Relaxed structures: SrN6

Films of SrN6 with (010) faces were cut to different thicknesses. Each has the bulk's composition, and bare surfaces. The in-plane lattice was held at the bulk's, and all atoms relaxed.

The (010) surface of SrN6 (Fddd), 5.7 Å film, relaxed in HSE06:
14
Lattice="6.1186 0 0 -3.0593 6.018 0 0 0 17.3823" pbc="T T F"
N 3.537 1.635 6.597
N -0.477 4.383 6.597
N 4.539 1.539 7.157
N -1.48 4.479 7.157
Sr 1.53 3.009 7.553
N -0.553 1.447 7.727
N 3.613 4.571 7.727
N 2.083 1.562 9.656
N 0.976 4.456 9.656
Sr 0 0 9.829
N 3.109 1.47 10.225
N -0.05 4.548 10.225
N 4.112 1.374 10.785
N -1.052 4.644 10.785

The (010) surface of SrN6 (Fddd), 5.7 Å film, relaxed in PBEsol:
14
Lattice="6.0918 0 0 -3.0459 5.8619 0 0 0 17.3823" pbc="T T F"
N 3.502 1.584 6.589
N -0.456 4.278 6.589
N 4.508 1.493 7.172
N -1.462 4.369 7.172
Sr 1.523 2.931 7.535
N -0.555 1.407 7.759
N 3.601 4.455 7.759
N 2.078 1.524 9.623
N 0.968 4.338 9.623
Sr 0 0 9.847
N 3.107 1.438 10.21
N -0.061 4.424 10.21
N 4.113 1.347 10.793
N -1.067 4.515 10.793

The (010) surface of SrN6 (Fddd), 5.7 Å film, relaxed in r2SCAN:
14
Lattice="6.1083 0 0 -3.0542 5.9028 0 0 0 17.3823" pbc="T T F"
N 3.529 1.589 6.559
N -0.475 4.314 6.559
N 4.515 1.505 7.165
N -1.461 4.398 7.165
Sr 1.527 2.951 7.512
N -0.581 1.428 7.774
N 3.635 4.475 7.774
N 2.108 1.523 9.608
N 0.946 4.379 9.608
Sr 0 0 9.87
N 3.12 1.446 10.217
N -0.066 4.456 10.217
N 4.106 1.363 10.823
N -1.052 4.54 10.823

The (010) surface of SrN6 (Fddd), 8.6 Å film, relaxed in HSE06:
21
Lattice="6.1186 0 0 -3.0593 6.018 0 0 0 20.2555" pbc="T T F"
N 3.596 1.642 6.595
N -0.537 4.376 6.595
N 4.568 1.545 7.212
N -1.509 4.473 7.212
Sr 1.53 3.009 7.4
N -0.557 1.455 7.836
N 3.616 4.563 7.836
N 2.102 1.509 9.468
N 0.957 4.509 9.468
Sr 0 0 10.128
N 3.059 1.518 10.128
N 0 4.5 10.128
N 4.016 1.509 10.788
N -0.957 4.509 10.788
N 0.557 1.455 12.42
N 2.503 4.563 12.42
Sr -1.53 3.009 12.856
N 1.55 1.545 13.043
N 1.509 4.473 13.043
N 2.522 1.642 13.661
N 0.537 4.376 13.661

The (010) surface of SrN6 (Fddd), 8.6 Å film, relaxed in PBEsol:
21
Lattice="6.0918 0 0 -3.0459 5.8619 0 0 0 20.2555" pbc="T T F"
N 3.565 1.591 6.602
N -0.519 4.271 6.602
N 4.539 1.501 7.242
N -1.493 4.361 7.242
Sr 1.523 2.931 7.404
N -0.557 1.418 7.884
N 3.603 4.443 7.884
N 2.09 1.463 9.445
N 0.956 4.399 9.445
Sr 0 0 10.128
N 3.046 1.474 10.128
N 0 4.387 10.128
N 4.002 1.463 10.81
N -0.956 4.399 10.81
N 0.557 1.418 12.372
N 2.489 4.443 12.372
Sr -1.523 2.931 12.852
N 1.553 1.501 13.014
N 1.493 4.361 13.014
N 2.527 1.591 13.654
N 0.519 4.271 13.654

The (010) surface of SrN6 (Fddd), 8.6 Å film, relaxed in r2SCAN:
21
Lattice="6.1083 0 0 -3.0542 5.9028 0 0 0 20.2555" pbc="T T F"
N 3.591 1.594 6.563
N -0.537 4.308 6.563
N 4.546 1.512 7.222
N -1.492 4.391 7.222
Sr 1.527 2.951 7.375
N -0.582 1.44 7.882
N 3.636 4.463 7.882
N 2.119 1.465 9.426
N 0.935 4.438 9.426
Sr 0 0 10.128
N 3.054 1.478 10.128
N 0 4.424 10.128
N 3.989 1.465 10.829
N -0.935 4.438 10.829
N 0.582 1.44 12.373
N 2.472 4.463 12.373
Sr -1.527 2.951 12.881
N 1.562 1.512 13.033
N 1.492 4.391 13.033
N 2.517 1.594 13.692
N 0.537 4.308 13.692

The (010) surface of SrN6 (Fddd), 11.5 Å film, relaxed in HSE06:
28
Lattice="6.1186 0 0 -3.0593 6.018 0 0 0 23.1287" pbc="T T F"
N 3.591 1.647 6.564
N -0.532 4.371 6.564
N 4.559 1.547 7.185
N -1.5 4.471 7.185
Sr 1.53 3.009 7.416
N -0.568 1.456 7.813
N 3.628 4.562 7.813
N 2.144 1.504 9.458
N 0.915 4.514 9.458
Sr 0 0 10.026
N 3.076 1.516 10.158
N -0.017 4.503 10.158
N 4.006 1.507 10.855
N -0.946 4.511 10.855
N 0.583 1.502 12.274
N 2.476 4.516 12.274
N 1.513 1.493 12.971
N 1.547 4.525 12.971
Sr -1.53 3.009 13.103
N 2.445 1.505 13.671
N 0.614 4.513 13.671
N 5.157 1.553 15.316
N -2.098 4.465 15.316
Sr 3.059 0 15.713
N 0.03 1.462 15.944
N 3.029 4.556 15.944
N 0.998 1.362 16.564
N 2.061 4.656 16.564

The (010) surface of SrN6 (Fddd), 11.5 Å film, relaxed in PBEsol:
28
Lattice="6.0918 0 0 -3.0459 5.8619 0 0 0 23.1287" pbc="T T F"
N 3.556 1.595 6.583
N -0.51 4.267 6.583
N 4.528 1.503 7.225
N -1.482 4.359 7.225
Sr 1.523 2.931 7.428
N -0.568 1.419 7.869
N 3.614 4.442 7.869
N 2.13 1.459 9.449
N 0.916 4.403 9.449
Sr 0 0 10.051
N 3.061 1.471 10.17
N -0.015 4.391 10.17
N 3.99 1.458 10.888
N -0.944 4.404 10.888
N 0.579 1.473 12.241
N 2.467 4.389 12.241
N 1.508 1.46 12.959
N 1.538 4.402 12.959
Sr -1.523 2.931 13.078
N 2.439 1.472 13.679
N 0.607 4.39 13.679
N 5.137 1.511 15.26
N -2.091 4.35 15.26
Sr 3.046 0 15.701
N 0.041 1.428 15.904
N 3.005 4.434 15.904
N 1.013 1.336 16.545
N 2.033 4.526 16.545

The (010) surface of SrN6 (Fddd), 11.5 Å film, relaxed in r2SCAN:
28
Lattice="6.1083 0 0 -3.0542 5.9028 0 0 0 23.1287" pbc="T T F"
N 3.583 1.598 6.536
N -0.529 4.305 6.536
N 4.536 1.514 7.196
N -1.482 4.389 7.196
Sr 1.527 2.951 7.388
N -0.593 1.441 7.857
N 3.647 4.462 7.857
N 2.156 1.464 9.423
N 0.899 4.439 9.423
Sr 0 0 10.043
N 3.068 1.476 10.158
N -0.014 4.426 10.158
N 3.979 1.461 10.891
N -0.925 4.442 10.891
N 0.602 1.49 12.237
N 2.452 4.412 12.237
N 1.513 1.475 12.971
N 1.541 4.428 12.971
Sr -1.527 2.951 13.085
N 2.426 1.487 13.706
N 0.629 4.415 13.706
N 5.174 1.511 15.272
N -2.12 4.392 15.272
Sr 3.054 0 15.74
N 0.045 1.437 15.933
N 3.009 4.465 15.933
N 0.998 1.353 16.593
N 2.056 4.549 16.593

The (010) surface of SrN6 (Fddd), 14.4 Å film, relaxed in HSE06:
35
Lattice="6.1186 0 0 -3.0593 6.018 0 0 0 26.0018" pbc="T T F"
N 3.595 1.647 6.554
N -0.536 4.371 6.554
N 4.561 1.548 7.179
N -1.502 4.47 7.179
Sr 1.53 3.009 7.394
N -0.569 1.458 7.811
N 3.628 4.56 7.811
N 2.141 1.501 9.434
N 0.918 4.517 9.434
Sr 0 0 10.04
N 3.069 1.513 10.136
N -0.01 4.505 10.136
N 3.996 1.503 10.837
N -0.936 4.515 10.837
N 0.625 1.502 12.267
N 2.435 4.516 12.267
N 1.53 1.491 13.001
Sr -1.53 3.009 13.001
N 1.53 4.527 13.001
N 2.435 1.502 13.735
N 0.625 4.516 13.735
N 5.182 1.503 15.165
N -2.123 4.515 15.165
N -0.01 1.513 15.866
N 3.069 4.505 15.866
Sr 3.059 0 15.962
N 0.918 1.501 16.568
N 2.141 4.517 16.568
N 3.628 1.458 18.191
N -0.569 4.56 18.191
Sr 1.53 3.009 18.608
N 4.617 1.548 18.823
N -1.558 4.47 18.823
N -0.536 1.647 19.448
N 3.595 4.371 19.448

The (010) surface of SrN6 (Fddd), 14.4 Å film, relaxed in PBEsol:
35
Lattice="6.0918 0 0 -3.0459 5.8619 0 0 0 26.0018" pbc="T T F"
N 3.56 1.595 6.587
N -0.514 4.267 6.587
N 4.531 1.503 7.23
N -1.485 4.359 7.23
Sr 1.523 2.931 7.418
N -0.567 1.42 7.876
N 3.613 4.442 7.876
N 2.123 1.457 9.44
N 0.923 4.404 9.44
Sr 0 0 10.071
N 3.053 1.468 10.159
N -0.007 4.393 10.159
N 3.982 1.454 10.877
N -0.936 4.408 10.877
N 0.616 1.471 12.25
N 2.43 4.391 12.25
N 1.523 1.458 13.001
Sr -1.523 2.931 13.001
N 1.523 4.404 13.001
N 2.43 1.471 13.752
N 0.616 4.391 13.752
N 5.155 1.454 15.125
N -2.109 4.408 15.125
N -0.007 1.468 15.843
N 3.053 4.393 15.843
Sr 3.046 0 15.93
N 0.923 1.457 16.562
N 2.123 4.404 16.562
N 3.613 1.42 18.125
N -0.567 4.442 18.125
Sr 1.523 2.931 18.583
N 4.607 1.503 18.772
N -1.561 4.359 18.772
N -0.514 1.595 19.415
N 3.56 4.267 19.415

The (010) surface of SrN6 (Fddd), 14.4 Å film, relaxed in r2SCAN:
35
Lattice="6.1083 0 0 -3.0542 5.9028 0 0 0 26.0018" pbc="T T F"
N 3.587 1.598 6.528
N -0.533 4.305 6.528
N 4.539 1.514 7.19
N -1.485 4.389 7.19
Sr 1.527 2.951 7.368
N -0.592 1.442 7.854
N 3.646 4.461 7.854
N 2.15 1.461 9.402
N 0.904 4.442 9.402
Sr 0 0 10.053
N 3.061 1.473 10.136
N -0.007 4.429 10.136
N 3.971 1.456 10.871
N -0.917 4.447 10.871
N 0.637 1.487 12.238
N 2.417 4.416 12.238
N 1.527 1.473 13.001
Sr -1.527 2.951 13.001
N 1.527 4.429 13.001
N 2.417 1.487 13.764
N 0.637 4.416 13.764
N 5.191 1.456 15.131
N -2.137 4.447 15.131
Sr 3.054 0 15.949
N -0.007 1.473 15.865
N 3.061 4.429 15.865
N 0.904 1.461 16.6
N 2.15 4.442 16.6
N 3.646 1.442 18.148
N -0.592 4.461 18.148
Sr 1.527 2.951 18.634
N 4.623 1.514 18.812
N -1.569 4.389 18.812
N -0.533 1.598 19.474
N 3.587 4.305 19.474
